Relaxed structures: PtCoSi

In PtCoSi, every Co atom was replaced by V, Pd or Ir. Each began in the structure of PtCoSi, and the atoms and the lattice relaxed within its symmetry.

PtVSi (F-43m), spin-polarized, relaxed in PBEsol:
{"group": "F-43m", "cell": {"a": 5.68}, "sites": [["Pt", "4d", 0.25, 0.25, 0.75], ["Si", "4a", 0, 0, 0], ["V", "4c", 0.25, 0.25, 0.25]]}

PtPdSi (F-43m), relaxed in PBEsol:
{"group": "F-43m", "cell": {"a": 5.665}, "sites": [["Pd", "4d", 0.25, 0.25, 0.75], ["Pt", "4c", 0.25, 0.25, 0.25], ["Si", "4a", 0, 0, 0]]}

PtIrSi (F-43m), relaxed in PBEsol:
{"group": "F-43m", "cell": {"a": 5.621}, "sites": [["Ir", "4c", 0.25, 0.25, 0.25], ["Pt", "4d", 0.25, 0.25, 0.75], ["Si", "4a", 0, 0, 0]]}

PtPdSi (F-43m), held on the lattice of PtCoSi, relaxed in PBEsol:
{"group": "F-43m", "cell": {"a": 5.45}, "sites": [["Pd", "4c", 0.25, 0.25, 0.25], ["Pt", "4d", 0.25, 0.25, 0.75], ["Si", "4a", 0, 0, 0]]}
